Relaxed structures: SiO2

In SiO2, one Si atom in 16 was replaced by Al, Ga or Ge. All runs used one cell of 48 atoms, in which the atoms and the lattice relaxed.

SiO2 (Pnnm), relaxed in HSE06:
{"group": "Pnnm", "cell": {"a": 5.038, "b": 8.851, "c": 8.695}, "sites": [["O", "4e", 0, 0, 0.2272], ["O", "4g", 0.0013, 0.8027, 0], ["O", "8h", 0.151, 0.7193, 0.2766], ["Si", "8h", 0.0484, 0.174, 0.1812]]}

SiO2 (Pnnm), relaxed in PBEsol:
{"group": "Pnnm", "cell": {"a": 5.006, "b": 8.864, "c": 8.653}, "sites": [["O", "4e", 0, 0, 0.2334], ["O", "4g", 0.0062, 0.8058, 0], ["O", "8h", 0.1391, 0.7156, 0.2806], ["Si", "8h", 0.053, 0.173, 0.1824]]}

SiO2 (Pnnm), relaxed in r2SCAN:
{"group": "Pnnm", "cell": {"a": 4.969, "b": 8.82, "c": 8.583}, "sites": [["O", "4e", 0, 0, 0.237], ["O", "4g", 0.0015, 0.8097, 0], ["O", "8h", 0.1326, 0.7136, 0.2802], ["Si", "8h", 0.0577, 0.1721, 0.1834]]}

Al substituting for Si in SiO2 (Pnnm), 1 in 16, spin-polarized, relaxed in HSE06:
48
Lattice="-5.1285 -0.1202 -8.7508 5.0607 -0.1197 -8.7116 5.0943 -8.8552 -0.1037" pbc="T T T"
O 5.462 -8.967 -16.008
Si -0.13 -1.671 -15.885
O 2.346 -4.595 -15.056
O 4.159 -6.506 -15.026
O 0.878 -2.441 -14.911
Si 2.636 -6.162 -14.755
Si 2.332 -3.067 -14.576
O 2.246 -6.468 -13.214
O 2.574 -2.953 -12.988
Si 2.496 -6.311 -11.638
Si 2.211 -3.23 -11.444
O 4.028 -6.628 -11.27
O 2.136 -4.813 -11.161
O 0.785 -2.585 -11.083
O 6.606 -7.063 -11.038
O 1.529 -7.346 -10.859
O -0.178 -0.184 -10.649
Si 5.152 -7.469 -10.483
O 3.35 -2.566 -10.521
O -1.753 -2.285 -10.495
Si 4.809 -1.979 -10.213
Si -0.265 -1.73 -10.216
O -0.331 -7.382 -8.959
O 5.064 -7.143 -8.912
O 0.071 -1.881 -8.65
O 5.093 -2.116 -8.631
Si 5.303 -7.312 -7.328
Al 0.267 -7.087 -7.318
O 1.799 -6.375 -7.188
Si -0.155 -1.57 -7.084
O 6.824 -6.935 -6.968
O 5.014 -8.844 -6.908
O -1.603 -2.1 -6.633
O 3.499 -1.636 -6.563
O 4.341 -6.322 -6.51
O 2.909 -4.16 -6.276
Si 2.861 -5.773 -6.176
O 0.981 -2.342 -6.245
Si 2.497 -2.677 -5.831
O 2.494 -6.185 -4.649
O 2.647 -2.507 -4.237
Si 2.69 -6.092 -3.06
O 4.135 -6.704 -2.661
Si 2.391 -2.981 -2.722
O 2.656 -4.559 -2.568
O 0.861 -2.68 -2.313
O -0.211 -0.304 -1.927
Si 5.131 -7.597 -1.781

Al substituting for Si in SiO2 (Pnnm), 1 in 16, spin-polarized, relaxed in PBEsol:
48
Lattice="-5.0671 -0.0428 -8.7214 5.0453 -0.0172 -8.7086 5.0334 -8.908 -0.0248" pbc="T T T"
O 0.304 -0.106 -15.588
O 2.521 -4.56 -15.086
O 0.796 -2.615 -14.993
O 4.281 -6.486 -14.797
Si 2.744 -6.097 -14.589
Si 2.324 -3.019 -14.63
O 2.334 -6.222 -13.027
O 2.565 -2.847 -13.04
Si 2.202 -2.978 -11.468
Si 2.589 -6.052 -11.441
O 0.708 -2.422 -11.2
O 4.123 -6.394 -11.058
O 2.275 -4.525 -10.998
O 6.669 -7.006 -10.835
O 4.846 -8.906 -10.674
O 1.608 -7.066 -10.653
O -1.82 -2.067 -10.565
O 3.25 -2.095 -10.607
Si 0.061 -7.453 -10.363
Si 5.18 -7.363 -10.31
Si 4.772 -1.668 -10.281
Si -0.307 -1.566 -10.275
O -0.331 -7.176 -8.83
O 5.095 -7.133 -8.712
O 5.086 -1.925 -8.713
O 0.045 -1.802 -8.713
Al 0.279 -7.289 -7.201
Si 5.329 -7.384 -7.131
O 1.886 -6.677 -7.067
Si -0.194 -1.584 -7.127
Si 4.92 -1.573 -7.136
O 6.862 -7.036 -6.746
O -1.693 -2.051 -6.728
O 3.375 -1.779 -6.694
O -0.01 -0.025 -6.737
O 2.803 -4.31 -6.374
O 4.377 -6.413 -6.255
O 0.865 -2.493 -6.307
Si 2.847 -5.903 -6.056
Si 2.403 -2.815 -5.919
O 2.396 -6.144 -4.512
O 2.602 -2.642 -4.324
Si 2.662 -6.04 -2.923
Si 2.282 -2.938 -2.768
O 4.176 -6.539 -2.623
O 0.738 -2.55 -2.458
O 2.504 -4.504 -2.424
O -0.085 -0.086 -1.938

Al substituting for Si in SiO2 (Pnnm), 1 in 16, spin-polarized, relaxed in r2SCAN:
48
Lattice="-5.0993 -0.0543 -8.6881 4.952 -0.0476 -8.6025 5.0192 -8.7831 -0.0102" pbc="T T T"
O 5.198 -8.752 -15.594
O 2.27 -4.345 -14.969
O 4.207 -6.118 -14.91
Si 2.66 -5.885 -14.635
O 0.627 -2.348 -14.629
Si 2.141 -2.862 -14.368
O 2.299 -6.184 -13.087
O 2.42 -2.857 -12.782
Si 2.546 -6.156 -11.504
O 4.085 -6.473 -11.155
Si 2.057 -3.132 -11.236
O 6.608 -7.135 -10.914
O 2.156 -4.706 -10.912
O 0.562 -2.638 -10.912
O 1.603 -7.276 -10.816
O -0.279 -0.168 -10.584
Si 5.121 -7.404 -10.346
O 3.094 -2.318 -10.307
O -1.945 -2.199 -10.315
Si -0.432 -1.687 -10.073
Si 4.608 -1.874 -10.015
O -0.265 -7.146 -8.919
O 5.059 -7.053 -8.779
O -0.08 -1.776 -8.506
O 4.89 -1.973 -8.43
Al 0.325 -6.983 -7.275
Si 5.324 -7.152 -7.192
O 1.938 -6.442 -7.162
O 6.868 -6.809 -6.881
Si -0.283 -1.434 -6.943
Si 4.769 -1.441 -6.914
O 4.982 -8.649 -6.686
O -1.784 -1.809 -6.49
O 4.421 -6.08 -6.395
O 3.25 -1.529 -6.385
O 2.735 -4.079 -6.292
Si 2.875 -5.683 -6.128
O 0.757 -2.315 -6.082
Si 2.29 -2.648 -5.717
O 2.478 -6.071 -4.6
O 2.467 -2.604 -4.117
Si 2.709 -6.092 -3.014
O 4.206 -6.64 -2.72
Si 2.224 -3.044 -2.591
O 2.565 -4.607 -2.395
O 0.677 -2.797 -2.191
O -0.14 -0.302 -1.904
Si 5.163 -7.509 -1.761

Ga substituting for Si in SiO2 (Pnnm), 1 in 16, spin-polarized, relaxed in HSE06:
48
Lattice="-5.1009 -0.1541 -8.7692 5.0683 -0.1515 -8.75 5.0822 -8.8331 -0.1504" pbc="T T T"
O 5.674 -9.088 -16.211
Si -0.024 -1.778 -16.016
O 2.458 -4.755 -15.053
O 0.969 -2.603 -15.073
O 4.211 -6.72 -14.807
Si 2.677 -6.315 -14.663
Si 2.417 -3.199 -14.672
O 2.203 -6.541 -13.132
O 2.615 -2.982 -13.089
Si 2.413 -6.258 -11.564
Si 2.182 -3.177 -11.55
O 0.795 -2.418 -11.259
O 6.504 -7.061 -11.236
O 1.989 -4.741 -11.218
O 3.944 -6.487 -11.13
O 4.749 -8.958 -10.809
O 1.46 -7.259 -10.729
O 3.338 -2.56 -10.62
O -1.747 -2.335 -10.579
Si 5.11 -7.415 -10.524
Si 4.809 -2.012 -10.308
Si -0.291 -1.696 -10.315
O 5.255 -7.141 -8.951
O -0.502 -7.485 -8.936
O 0.102 -1.907 -8.769
O 5.091 -2.216 -8.735
Si 5.363 -7.368 -7.364
Ga 0.289 -7.104 -7.288
O 1.841 -6.258 -7.31
Si -0.104 -1.643 -7.192
O 4.988 -8.901 -7.022
O 6.864 -7.063 -6.873
O -1.515 -2.249 -6.722
O 4.376 -6.366 -6.594
O 3.595 -1.623 -6.623
O 1.08 -2.391 -6.404
O 3.052 -4.152 -6.28
Si 2.923 -5.763 -6.249
Si 2.581 -2.665 -5.907
O 2.532 -6.229 -4.745
O 2.645 -2.443 -4.313
Si 2.642 -6.09 -3.149
Si 2.367 -2.96 -2.815
O 2.612 -4.545 -2.705
O 4.046 -6.705 -2.637
O 0.835 -2.667 -2.41
O -0.183 -0.296 -1.933
Si 5.043 -7.574 -1.734

Ga substituting for Si in SiO2 (Pnnm), 1 in 16, spin-polarized, relaxed in PBEsol:
48
Lattice="-5.0597 -0.0658 -8.693 5.0354 -0.057 -8.6788 5.0397 -8.9326 -0.0571" pbc="T T T"
Si -0.021 -1.634 -15.789
O 0.599 -0.177 -15.533
O 2.595 -4.652 -15.004
O 0.876 -2.7 -14.95
O 4.285 -6.629 -14.601
Si 2.396 -3.108 -14.56
Si 2.741 -6.199 -14.507
O 2.228 -6.321 -12.974
O 2.609 -2.925 -12.968
Si 2.478 -6.133 -11.386
Si 2.175 -3.054 -11.411
O 0.707 -2.412 -11.195
O 6.555 -7.125 -10.986
O 4.016 -6.449 -11.003
O 2.137 -4.607 -10.962
O 4.701 -8.983 -10.695
O 1.505 -7.146 -10.586
O 3.239 -2.25 -10.496
Si 5.104 -7.451 -10.352
O -1.813 -2.235 -10.437
Si 4.751 -1.748 -10.234
Si -0.328 -1.619 -10.236
O -0.529 -7.277 -8.843
O 5.155 -7.228 -8.755
O 5.122 -1.95 -8.672
O 0.11 -1.799 -8.689
O 1.894 -6.439 -7.253
Si 5.352 -7.432 -7.167
Ga 0.299 -7.28 -7.216
Si -0.119 -1.599 -7.099
O 5.041 -8.969 -6.757
O 6.877 -7.072 -6.759
O -1.591 -2.123 -6.682
O 3.497 -1.668 -6.593
O 4.376 -6.44 -6.346
O 2.983 -4.225 -6.326
O 0.988 -2.468 -6.304
Si 2.881 -5.837 -6.144
Si 2.522 -2.746 -5.874
O 2.379 -6.176 -4.633
O 2.653 -2.589 -4.269
Si 2.589 -6.101 -3.033
O 4.088 -6.615 -2.679
Si 2.272 -2.983 -2.75
O 2.425 -4.576 -2.506
O 0.734 -2.569 -2.454
O -0.176 -0.13 -1.96
Si 5.012 -7.483 -1.666

Ge substituting for Si in SiO2 (Pnnm), 1 in 16, relaxed in HSE06 (doubtful: two programs disagree under PBEsol):
48
Lattice="-5.0385 0.0184 -8.6662 5.0459 0.0074 -8.6705 5.0519 -8.9048 0.0111" pbc="T T T"
O 0.102 -0.07 -15.245
O 0.793 -2.568 -14.988
O 2.563 -4.461 -14.947
O 4.339 -6.351 -14.721
Si 2.31 -2.916 -14.577
Si 2.789 -5.98 -14.466
O 2.54 -2.684 -13.002
O 2.46 -6.128 -12.898
Si 2.295 -2.826 -11.42
Si 2.713 -5.906 -11.324
O 0.791 -2.377 -11.076
O 2.511 -4.353 -10.956
O 4.21 -6.34 -10.934
O 6.734 -6.986 -10.708
O 4.897 -8.861 -10.617
O -1.747 -2.039 -10.565
O 3.322 -1.875 -10.626
O 1.675 -6.802 -10.482
Si 0.173 -7.336 -10.266
Si 4.851 -1.521 -10.269
Si 5.244 -7.34 -10.215
Si -0.265 -1.512 -10.229
O -0.279 -7.158 -8.724
O 0.034 -1.695 -8.659
O 5.097 -1.695 -8.689
O 5.153 -7.159 -8.621
Ge 0.251 -7.348 -7.089
Si 4.848 -1.583 -7.104
Si -0.219 -1.529 -7.079
Si 5.355 -7.361 -7.041
O 1.912 -6.895 -6.947
O 3.32 -1.96 -6.764
O -1.726 -1.973 -6.725
O 0.002 0.01 -6.651
O 6.873 -6.994 -6.635
O 2.578 -4.427 -6.328
O 0.803 -2.481 -6.278
O 4.362 -6.371 -6.244
Si 2.821 -5.978 -5.977
Si 2.318 -2.893 -5.921
O 2.44 -6.246 -4.436
O 2.568 -2.688 -4.344
Si 2.7 -6.053 -2.858
Si 2.285 -2.949 -2.78
O 4.211 -6.492 -2.519
O 2.486 -4.511 -2.443
O 0.775 -2.524 -2.412
O 0.106 -0.005 -2.029

Ge substituting for Si in SiO2 (Pnnm), 1 in 16, relaxed in PBEsol (doubtful: two programs disagree under PBEsol):
48
Lattice="-4.9998 0.0219 -8.5971 5.0032 0.0093 -8.5991 5.0125 -8.9183 0.0148" pbc="T T T"
O 0.015 -0.049 -15.029
O 2.507 -4.445 -14.904
O 0.698 -2.57 -14.806
O 4.363 -6.27 -14.606
Si 2.243 -2.911 -14.463
Si 2.785 -5.951 -14.379
O 2.541 -2.728 -12.885
O 2.431 -6.082 -12.806
Si 2.26 -2.853 -11.299
Si 2.744 -5.91 -11.229
O 0.722 -2.455 -10.998
O 4.274 -6.327 -10.908
O 2.524 -4.368 -10.791
O 4.907 -8.88 -10.616
O 6.781 -7.023 -10.554
O -1.8 -1.973 -10.465
O 3.232 -1.84 -10.491
O 1.757 -6.866 -10.371
Si 0.224 -7.359 -10.203
Si -0.282 -1.502 -10.163
Si 4.788 -1.507 -10.19
Si 5.253 -7.368 -10.149
O -0.278 -7.207 -8.664
O 5.071 -7.223 -8.552
O 0.035 -1.641 -8.585
O 5.083 -1.627 -8.603
Ge 0.261 -7.367 -7.018
Si 5.33 -7.382 -6.967
Si 4.752 -1.559 -7.022
Si -0.261 -1.511 -7.002
O 1.955 -6.988 -6.891
O 3.202 -1.951 -6.763
O -1.801 -1.914 -6.697
O 6.875 -7.025 -6.618
O 5.018 -8.904 -6.502
O 2.517 -4.455 -6.354
O 4.377 -6.343 -6.163
O 0.704 -2.531 -6.194
Si 2.81 -5.989 -5.933
Si 2.245 -2.926 -5.896
O 2.407 -6.211 -4.382
O 2.551 -2.747 -4.317
Si 2.733 -6.042 -2.805
Si 2.242 -2.961 -2.743
O 4.276 -6.453 -2.534
O 0.704 -2.573 -2.407
O 2.495 -4.509 -2.339
O 0.114 -0.011 -2.092

Ge substituting for Si in SiO2 (Pnnm), 1 in 16, relaxed in r2SCAN (doubtful: two programs disagree under PBEsol):
48
Lattice="-4.9612 0.0205 -8.5825 4.9675 0.0107 -8.5862 4.9729 -8.8372 0.0142" pbc="T T T"
O 0.074 -0.055 -15.025
O 2.505 -4.417 -14.872
O 0.653 -2.59 -14.815
O 4.393 -6.201 -14.584
Si 2.192 -2.896 -14.443
Si 2.82 -5.906 -14.344
O 2.452 -2.713 -12.866
O 2.485 -6.027 -12.775
Si 2.181 -2.824 -11.285
Si 2.758 -5.852 -11.197
O 0.646 -2.447 -10.981
O 4.285 -6.223 -10.845
O 2.474 -4.324 -10.771
O 4.834 -8.788 -10.589
O 6.767 -7.002 -10.586
O -1.858 -1.934 -10.453
O 3.139 -1.795 -10.493
O 1.787 -6.839 -10.369
Si 0.251 -7.289 -10.185
Si 4.692 -1.493 -10.179
Si 5.25 -7.299 -10.131
Si -0.342 -1.485 -10.148
O -0.218 -7.133 -8.644
O -0.03 -1.63 -8.577
O 4.97 -1.622 -8.597
O 5.129 -7.164 -8.535
Ge 0.319 -7.296 -7.007
Si 5.352 -7.324 -6.953
Si -0.293 -1.505 -6.995
Si 4.689 -1.544 -7.014
O 2.004 -6.921 -6.881
O -1.827 -1.881 -6.666
O 3.14 -1.872 -6.71
O 6.891 -7.001 -6.577
O 0.017 0.005 -6.514
O 2.547 -4.395 -6.352
O 4.415 -6.266 -6.168
O 0.662 -2.545 -6.213
Si 2.855 -5.92 -5.935
Si 2.203 -2.891 -5.885
O 2.457 -6.137 -4.389
O 2.463 -2.729 -4.304
Si 2.741 -5.987 -2.81
Si 2.163 -2.938 -2.735
O 4.282 -6.356 -2.511
O 0.627 -2.572 -2.399
O 2.445 -4.474 -2.333
O 0.087 -0.01 -2.081
